Relaxed structures: Ge7C

One point defect at a time was put into Ge7C: Ge vacancy (next to 4 Ge); C vacancy. The perfect cell has 32 atoms. Its lattice was held, and the atoms relaxed.

A neutral C vacancy in Ge7C (P-43m), 32-atom cell, relaxed in PBEsol (GPAW):
{"group": "I-43m", "cell": {"a": 10.827}, "sites": [["C", "6b", 0, 0, 0.5], ["Ge", "8c", 0.1012, 0.1012, 0.1012], ["Ge", "24g", 0.0089, 0.2488, 0.2488], ["Ge", "24g", 0.1095, 0.1095, 0.6148]]}
